Relaxed structures: Y4AsSe3

In Y4AsSe3, one Se atom in 12 (site 1 of 2) was replaced by S, Te or I. All runs used one cell of 32 atoms, in which the atoms and the lattice relaxed.

S substituting for Se (site 1 of 2) in Y4AsSe3 (Cmmm), 1 in 12, relaxed in r2SCAN:
{"group": "Immm", "cell": {"a": 8.153, "b": 11.533, "c": 16.31}, "sites": [["As", "2b", 0, 0.5, 0.5], ["As", "2d", 0, 0.5, 0], ["As", "4j", 0, 0.5, 0.2477], ["S", "2c", 0, 0, 0.5], ["Se", "2a", 0, 0, 0], ["Se", "4i", 0, 0, 0.2502], ["Se", "16o", 0.2497, 0.2501, 0.375], ["Y", "4g", 0, 0.2561, 0], ["Y", "4h", 0, 0.2511, 0.5], ["Y", "8l", 0, 0.2564, 0.2498], ["Y", "8m", 0.2384, 0.5, 0.3744], ["Y", "8m", 0.2448, 0.5, 0.1221]]}

S substituting for Se (site 1 of 2) in Y4AsSe3 (Cmmm), 1 in 12, relaxed in PBEsol:
{"group": "Immm", "cell": {"a": 8.042, "b": 11.391, "c": 16.121}, "sites": [["As", "2b", 0, 0.5, 0.5], ["As", "2d", 0, 0.5, 0], ["As", "4j", 0, 0.5, 0.2473], ["S", "2c", 0, 0, 0.5], ["Se", "2a", 0, 0, 0], ["Se", "4i", 0, 0, 0.2501], ["Se", "16o", 0.2499, 0.2501, 0.375], ["Y", "4g", 0, 0.2542, 0], ["Y", "4h", 0, 0.2487, 0.5], ["Y", "8l", 0, 0.2548, 0.25], ["Y", "8m", 0.2408, 0.5, 0.3744], ["Y", "8m", 0.2483, 0.5, 0.1218]]}

Te substituting for Se (site 1 of 2) in Y4AsSe3 (Cmmm), 1 in 12, relaxed in r2SCAN:
{"group": "Immm", "cell": {"a": 8.237, "b": 11.619, "c": 16.39}, "sites": [["As", "2b", 0, 0.5, 0.5], ["As", "2d", 0, 0.5, 0], ["As", "4j", 0, 0.5, 0.2539], ["Se", "2a", 0, 0, 0], ["Se", "4i", 0, 0, 0.2494], ["Se", "16o", 0.2492, 0.2499, 0.1251], ["Te", "2c", 0, 0, 0.5], ["Y", "4g", 0, 0.2572, 0], ["Y", "4h", 0, 0.2629, 0.5], ["Y", "8l", 0, 0.2569, 0.2504], ["Y", "8m", 0.2305, 0.5, 0.1292], ["Y", "8m", 0.2397, 0.5, 0.3761]]}

Te substituting for Se (site 1 of 2) in Y4AsSe3 (Cmmm), 1 in 12, relaxed in PBEsol:
{"group": "Immm", "cell": {"a": 8.125, "b": 11.476, "c": 16.193}, "sites": [["As", "2b", 0, 0.5, 0.5], ["As", "2d", 0, 0.5, 0], ["As", "4j", 0, 0.5, 0.2543], ["Se", "2a", 0, 0, 0], ["Se", "4i", 0, 0, 0.2496], ["Se", "16o", 0.2495, 0.25, 0.125], ["Te", "2c", 0, 0, 0.5], ["Y", "4g", 0, 0.2557, 0], ["Y", "4h", 0, 0.2619, 0.5], ["Y", "8l", 0, 0.2553, 0.2503], ["Y", "8m", 0.2324, 0.5, 0.1295], ["Y", "8m", 0.2426, 0.5, 0.3762]]}

I substituting for Se (site 1 of 2) in Y4AsSe3 (Cmmm), 1 in 12, relaxed in r2SCAN:
{"group": "Immm", "cell": {"a": 8.25, "b": 11.632, "c": 16.392}, "sites": [["As", "2b", 0, 0.5, 0.5], ["As", "2d", 0, 0.5, 0], ["As", "4j", 0, 0.5, 0.2573], ["I", "2c", 0, 0, 0.5], ["Se", "2a", 0, 0, 0], ["Se", "4i", 0, 0, 0.2511], ["Se", "16o", 0.2492, 0.2491, 0.3754], ["Y", "4g", 0, 0.2592, 0], ["Y", "4h", 0, 0.2686, 0.5], ["Y", "8l", 0, 0.257, 0.2494], ["Y", "8m", 0.2222, 0.5, 0.1324], ["Y", "8m", 0.2412, 0.5, 0.3764]]}

I substituting for Se (site 1 of 2) in Y4AsSe3 (Cmmm), 1 in 12, relaxed in PBEsol:
{"group": "Immm", "cell": {"a": 8.133, "b": 11.479, "c": 16.197}, "sites": [["As", "2b", 0, 0.5, 0.5], ["As", "2d", 0, 0.5, 0], ["As", "4j", 0, 0.5, 0.2572], ["I", "2c", 0, 0, 0.5], ["Se", "2a", 0, 0, 0], ["Se", "4i", 0, 0, 0.2511], ["Se", "16o", 0.2493, 0.2491, 0.3753], ["Y", "4g", 0, 0.257, 0], ["Y", "4h", 0, 0.2667, 0.5], ["Y", "8l", 0, 0.255, 0.2495], ["Y", "8m", 0.2252, 0.5, 0.1323], ["Y", "8m", 0.244, 0.5, 0.3764]]}
